Relaxed structures: TiSe2

Sheets with different numbers of (0001) layers were taken from layered TiSe2, stacked as in the bulk. Each sheet stands free in vacuum, and its atoms and in-plane lattice relaxed.

A sheet of TiSe2 (P-3m1), 1 layer, relaxed in LDA (CP2K):
3
Lattice="3.4387 0 0 -1.7193 2.978 0 0 0 16.1088" pbc="T T F"
Se 0 1.985 6.511
Ti 0 0 8.054
Se 1.719 0.993 9.598

A sheet of TiSe2 (P-3m1), 2 layers, relaxed in LDA (CP2K):
6
Lattice="3.4422 0 0 -1.7211 2.981 0 0 0 21.9657" pbc="T T F"
Se 0 1.987 6.49
Ti 0 0 8.037
Se 1.721 0.994 9.574
Se 0 1.987 12.391
Ti 0 0 13.928
Se 1.721 0.994 15.476

A sheet of TiSe2 (P-3m1), 3 layers, relaxed in PBE+D3(BJ) (VASP):
9
Lattice="3.4765 0 0 -1.7382 3.0107 0 0 0 27.8225" pbc="T T F"
Se 0 2.007 6.418
Ti 0 0 7.995
Se 1.738 1.004 9.549
Se 0 2.007 12.352
Ti 0 0 13.911
Se 1.738 1.004 15.471
Se 0 2.007 18.273
Ti 0 0 19.828
Se 1.738 1.004 21.404

A sheet of TiSe2 (P-3m1), 3 layers, relaxed in LDA (CP2K):
9
Lattice="3.4445 0 0 -1.7222 2.983 0 0 0 27.8225" pbc="T T F"
Se 0 1.989 6.48
Ti 0 0 8.027
Se 1.722 0.994 9.562
Se 0 1.989 12.371
Ti 0 0 13.911
Se 1.722 0.994 15.451
Se 0 1.989 18.26
Ti 0 0 19.795
Se 1.722 0.994 21.342

A sheet of TiSe2 (P-3m1), 5 layers, relaxed in PBE+D3(BJ) (VASP):
15
Lattice="3.4781 0 0 -1.7391 3.0121 0 0 0 39.5362" pbc="T T F"
Se 0 2.008 6.394
Ti 0 0 7.968
Se 1.739 1.004 9.523
Se 0 2.008 12.319
Ti 0 0 13.877
Se 1.739 1.004 15.435
Se 0 2.008 18.21
Ti 0 0 19.768
Se 1.739 1.004 21.326
Se 0 2.008 24.101
Ti 0 0 25.66
Se 1.739 1.004 27.217
Se 0 2.008 30.013
Ti 0 0 31.568
Se 1.739 1.004 33.142

A sheet of TiSe2 (P-3m1), 5 layers, relaxed in LDA (CP2K):
15
Lattice="3.4489 0 0 -1.7245 2.9869 0 0 0 39.5362" pbc="T T F"
Se 0 1.991 6.484
Ti 0 0 8.026
Se 1.724 0.996 9.561
Se 0 1.991 12.367
Ti 0 0 13.903
Se 1.724 0.996 15.442
Se 0 1.991 18.231
Ti 0 0 19.768
Se 1.724 0.996 21.305
Se 0 1.991 24.094
Ti 0 0 25.633
Se 1.724 0.996 27.169
Se 0 1.991 29.975
Ti 0 0 31.51
Se 1.724 0.996 33.052
